Relaxed structures: InSb

One point defect at a time was put into InSb: In-on-Sb antisite; In interstitial. The perfect cell has 32 atoms. Its lattice was held, and the atoms relaxed.

A neutral In-on-Sb antisite in InSb (F-43m), 32-atom cell, relaxed in PBEsol (VASP):
{"group": "I-43m", "cell": {"a": 13.044}, "sites": [["In", "2a", 0, 0, 0], ["In", "8c", 0.1228, 0.1228, 0.8772], ["In", "24g", 0.1244, 0.1244, 0.3736], ["Sb", "6b", 0, 0, 0.5], ["Sb", "24g", 0.0012, 0.25, 0.75]]}

A neutral In interstitial in InSb (F-43m), 32-atom cell, relaxed in PBEsol (VASP):
{"group": "I-43m", "cell": {"a": 13.044}, "sites": [["In", "2a", 0, 0, 0], ["In", "8c", 0.1349, 0.1349, 0.1349], ["In", "24g", 0.1232, 0.3766, 0.3766], ["Sb", "8c", 0.2425, 0.2425, 0.7575], ["Sb", "12d", 0, 0.25, 0.5], ["Sb", "12e", 0, 0, 0.2503]]}
